Relaxed structures: InAl5P3Sb3

In InAl5P3Sb3, every Sb atom was replaced by N or Bi. Each began in the structure of InAl5P3Sb3, and the atoms and the lattice relaxed within its symmetry.

InAl5P3Sb3 (P3m1), relaxed in vdW-DF-cx (SIESTA):
{"group": "P3m1", "cell": {"a": 4.175, "c": 20.697}, "sites": [["Al", "1a", 0, 0, 0.5074], ["Al", "1b", "1/3", "2/3", 0.1809], ["Al", "1b", "1/3", "2/3", 0.6555], ["Al", "1c", "2/3", "1/3", 0.3287], ["Al", "1c", "2/3", "1/3", 0.8342], ["In", "1a", 0, 0, 0.9901], ["P", "1a", 0, 0, 0.8661], ["P", "1b", "1/3", "2/3", 0.5398], ["P", "1c", "2/3", "1/3", 0.2128], ["Sb", "1a", 0, 0, 0.378], ["Sb", "1b", "1/3", "2/3", 0.0518], ["Sb", "1c", "2/3", "1/3", 0.7048]]}

InAl5P3N3 (P3m1), relaxed in r2SCAN (our DFT code):
{"group": "P3m1", "cell": {"a": 3.546, "c": 17.592}, "sites": [["Al", "1a", 0, 0, 0.4856], ["Al", "1b", "1/3", "2/3", 0.1595], ["Al", "1b", "1/3", "2/3", 0.6744], ["Al", "1c", "2/3", "1/3", 0.3483], ["Al", "1c", "2/3", "1/3", 0.8116], ["In", "1a", 0, 0, 0.0108], ["N", "1a", 0, 0, 0.3781], ["N", "1b", "1/3", "2/3", 0.0532], ["N", "1c", "2/3", "1/3", 0.7042], ["P", "1a", 0, 0, 0.8674], ["P", "1b", "1/3", "2/3", 0.5415], ["P", "1c", "2/3", "1/3", 0.2154]]}

InAl5P3N3 (P3m1), relaxed in PBEsol (our DFT code):
{"group": "P3m1", "cell": {"a": 3.536, "c": 17.608}, "sites": [["Al", "1a", 0, 0, 0.4854], ["Al", "1b", "1/3", "2/3", 0.159], ["Al", "1b", "1/3", "2/3", 0.6749], ["Al", "1c", "2/3", "1/3", 0.3489], ["Al", "1c", "2/3", "1/3", 0.8114], ["In", "1a", 0, 0, 0.0106], ["N", "1a", 0, 0, 0.3777], ["N", "1b", "1/3", "2/3", 0.0526], ["N", "1c", "2/3", "1/3", 0.7037], ["P", "1a", 0, 0, 0.8678], ["P", "1b", "1/3", "2/3", 0.542], ["P", "1c", "2/3", "1/3", 0.2159]]}

InAl5P3N3 (P3m1), relaxed in vdW-DF-cx (SIESTA):
{"group": "P3m1", "cell": {"a": 3.567, "c": 17.74}, "sites": [["Al", "1a", 0, 0, 0.4856], ["Al", "1b", "1/3", "2/3", 0.1593], ["Al", "1b", "1/3", "2/3", 0.6748], ["Al", "1c", "2/3", "1/3", 0.3487], ["Al", "1c", "2/3", "1/3", 0.8116], ["In", "1a", 0, 0, 0.0105], ["N", "1a", 0, 0, 0.3777], ["N", "1b", "1/3", "2/3", 0.0528], ["N", "1c", "2/3", "1/3", 0.7037], ["P", "1a", 0, 0, 0.8676], ["P", "1b", "1/3", "2/3", 0.5419], ["P", "1c", "2/3", "1/3", 0.2157]]}

InAl5P3Bi3 (P3m1), relaxed in PBEsol (our DFT code):
{"group": "P3m1", "cell": {"a": 4.178, "c": 20.961}, "sites": [["Al", "1a", 0, 0, 0.5094], ["Al", "1b", "1/3", "2/3", 0.1852], ["Al", "1b", "1/3", "2/3", 0.6524], ["Al", "1c", "2/3", "1/3", 0.3268], ["Al", "1c", "2/3", "1/3", 0.8349], ["Bi", "1a", 0, 0, 0.3791], ["Bi", "1b", "1/3", "2/3", 0.0536], ["Bi", "1c", "2/3", "1/3", 0.7051], ["In", "1a", 0, 0, 0.9859], ["P", "1a", 0, 0, 0.865], ["P", "1b", "1/3", "2/3", 0.5393], ["P", "1c", "2/3", "1/3", 0.2132]]}

InAl5P3Bi3 (P3m1), relaxed in vdW-DF-cx (SIESTA):
{"group": "P3m1", "cell": {"a": 4.223, "c": 21.147}, "sites": [["Al", "1a", 0, 0, 0.5093], ["Al", "1b", "1/3", "2/3", 0.1847], ["Al", "1b", "1/3", "2/3", 0.6528], ["Al", "1c", "2/3", "1/3", 0.327], ["Al", "1c", "2/3", "1/3", 0.8349], ["Bi", "1a", 0, 0, 0.3789], ["Bi", "1b", "1/3", "2/3", 0.0532], ["Bi", "1c", "2/3", "1/3", 0.7049], ["In", "1a", 0, 0, 0.9865], ["P", "1a", 0, 0, 0.865], ["P", "1b", "1/3", "2/3", 0.5395], ["P", "1c", "2/3", "1/3", 0.2133]]}

InAl5P3Bi3 (P3m1), held on the lattice of InAl5P3Sb3, relaxed in r2SCAN (our DFT code):
{"group": "P3m1", "cell": {"a": 4.151, "c": 20.567}, "sites": [["Al", "1a", 0, 0, 0.5094], ["Al", "1b", "1/3", "2/3", 0.1841], ["Al", "1b", "1/3", "2/3", 0.653], ["Al", "1c", "2/3", "1/3", 0.327], ["Al", "1c", "2/3", "1/3", 0.8355], ["Bi", "1a", 0, 0, 0.3789], ["Bi", "1b", "1/3", "2/3", 0.0533], ["Bi", "1c", "2/3", "1/3", 0.7051], ["In", "1a", 0, 0, 0.9871], ["P", "1a", 0, 0, 0.8648], ["P", "1b", "1/3", "2/3", 0.5391], ["P", "1c", "2/3", "1/3", 0.2127]]}

InAl5P3Bi3 (P3m1), held on the lattice of InAl5P3Sb3, relaxed in PBEsol (our DFT code):
{"group": "P3m1", "cell": {"a": 4.136, "c": 20.51}, "sites": [["Al", "1a", 0, 0, 0.5099], ["Al", "1b", "1/3", "2/3", 0.1865], ["Al", "1b", "1/3", "2/3", 0.6524], ["Al", "1c", "2/3", "1/3", 0.3266], ["Al", "1c", "2/3", "1/3", 0.8356], ["Bi", "1a", 0, 0, 0.3791], ["Bi", "1b", "1/3", "2/3", 0.0544], ["Bi", "1c", "2/3", "1/3", 0.7052], ["In", "1a", 0, 0, 0.9859], ["P", "1a", 0, 0, 0.864], ["P", "1b", "1/3", "2/3", 0.5383], ["P", "1c", "2/3", "1/3", 0.2121]]}

InAl5P3Bi3 (P3m1), held on the lattice of InAl5P3Sb3, relaxed in vdW-DF-cx (SIESTA):
{"group": "P3m1", "cell": {"a": 4.177, "c": 20.692}, "sites": [["Al", "1a", 0, 0, 0.5099], ["Al", "1b", "1/3", "2/3", 0.1858], ["Al", "1b", "1/3", "2/3", 0.6527], ["Al", "1c", "2/3", "1/3", 0.3269], ["Al", "1c", "2/3", "1/3", 0.8356], ["Bi", "1a", 0, 0, 0.379], ["Bi", "1b", "1/3", "2/3", 0.0539], ["Bi", "1c", "2/3", "1/3", 0.7051], ["In", "1a", 0, 0, 0.9864], ["P", "1a", 0, 0, 0.8641], ["P", "1b", "1/3", "2/3", 0.5385], ["P", "1c", "2/3", "1/3", 0.2123]]}
